Computed properties of YAlO3 (Pmc21)

The starting structure is a calculated one from the Alexandria database (agm005878410).

r2SCAN: meta-GGA DFT (our DFT code), gave the structure
G0W0@HSE06: many-body GW (VASP), at the r2SCAN geometry

Computing times, on virtual CPUs of a shared AMD EPYC server
Method | k-points | One run
r2SCAN (our DFT code) | 8×5×5 | 34 s on 1 CPU
r2SCAN+rVV10 (our DFT code) | 8×5×5 | 67 s on 1 CPU
TASK (GPAW) | 8×5×5 | not given
HISS+SOC (our DFT code) | 4×3×3 | 2.4 min on 2 CPUs
HSE06 (VASP) | 4×3×3 | not given
G0W0@HSE06 (VASP) | 4×2×2 | not given
evGW@r2SCAN (VASP) | 4×2×2 | not given
G0W0+BSE (VASP) | 7×4×4 | not given
One run is the wall time to compute the 10-atom cell from scratch, at fixed geometry with those k-points, plus any analysis of its bands, orbitals and charges, which differs between methods. The time of a method with +BSE in its name includes its semilocal bands and screening, but not the run whose gap it borrows.

The G0W0@HSE06 gap is rough, as its basis and k-mesh aren't fully converged. For the thermal conductivity, force constants were fitted to randomly displaced supercells, with k-meshes of their own, for the phonons' Boltzmann equation with three-phonon, four-phonon and isotope scattering. The crystal is perfect, ordered and at its 0 K volume, and conduction and scattering by electrons are left out. With r2SCAN or PBEsol, half of about 90 measured crystals came within a fifth and nine in ten within a factor of 2, not counting the softest and most anharmonic, for which no value is given. Heat that tunnels between modes is added, by Wigner's formula. A random alloy can conduct several times less than an ordered one, and tens of times less if its masses differ widely. A learned potential lacks long-range dipole forces, and is typically 10 to 25% from DFT.

Method | Band gap (eV) | Formation energy (eV/atom) | Volume per atom (Å³) | Mean lattice thermal conductivity at 300 K (W/(m K))
r2SCAN | 4.99 | −3.568 | 10.94 | 9.65
G0W0@HSE06 | 6.92 | n/a | n/a | n/a

In r2SCAN the gap is nearly direct; the valence edge is mainly O p; the conduction edge is mainly Y d. evGW@r2SCAN tends to overestimate gaps. The self-consistent evGW@r2SCAN in the program VASP gives a band gap of 7.13 eV. The machine-learned potential PET-OMat-S disagrees on the mean lattice thermal conductivity at 300 K, giving 6.98 W/(m K). LDA in the program VASP has no result, as it relaxes the parent to another structure. Excitons were added by the Bethe-Salpeter equation (G0W0+BSE, in VASP), on PBEsol bands moved rigidly to the gap of G0W0@HSE06. In tests, such excitons' binding energies lay up to 35% above those of published calculations. The ions are held still. In a polar crystal their screening weakens the real binding, at times severalfold if it is well under 1 eV. The equation's k-mesh and limited bands can put its refractive index 5% off, or 10% near the absorption edge. Too narrow a borrowed gap puts the excitons too low by as much, and an index too high. In G0W0+BSE, the lowest direct exciton's binding energy is 0.65 eV and the mean refractive index at 589 nm is 1.97. The binding energy counts from the smallest direct gap, and that exciton is dark or weak.

A sample of this composition has been made, with a cell that fits Pnma (quoted by Hernández-Rodríguez et al., 2017).

At 0 K, r2SCAN finds no imaginary vibration at the zone centre.

The crystal is orthorhombic (Pmc21). Its primitive cell in extended XYZ format, in Å:
10
Lattice="3.4702 0 0 0 5.6964 0 0 0 5.5343" pbc="T T T"
O 0 1.354 3.305
O 0 4.342 0.537
O 1.735 0.485 1.626
O 1.735 5.211 4.393
O 1.735 2.353 4.925
O 1.735 3.343 2.158
Al 1.735 1.78 3.023
Al 1.735 3.916 0.256
Y 0 0.92 0.016
Y 0 4.777 2.783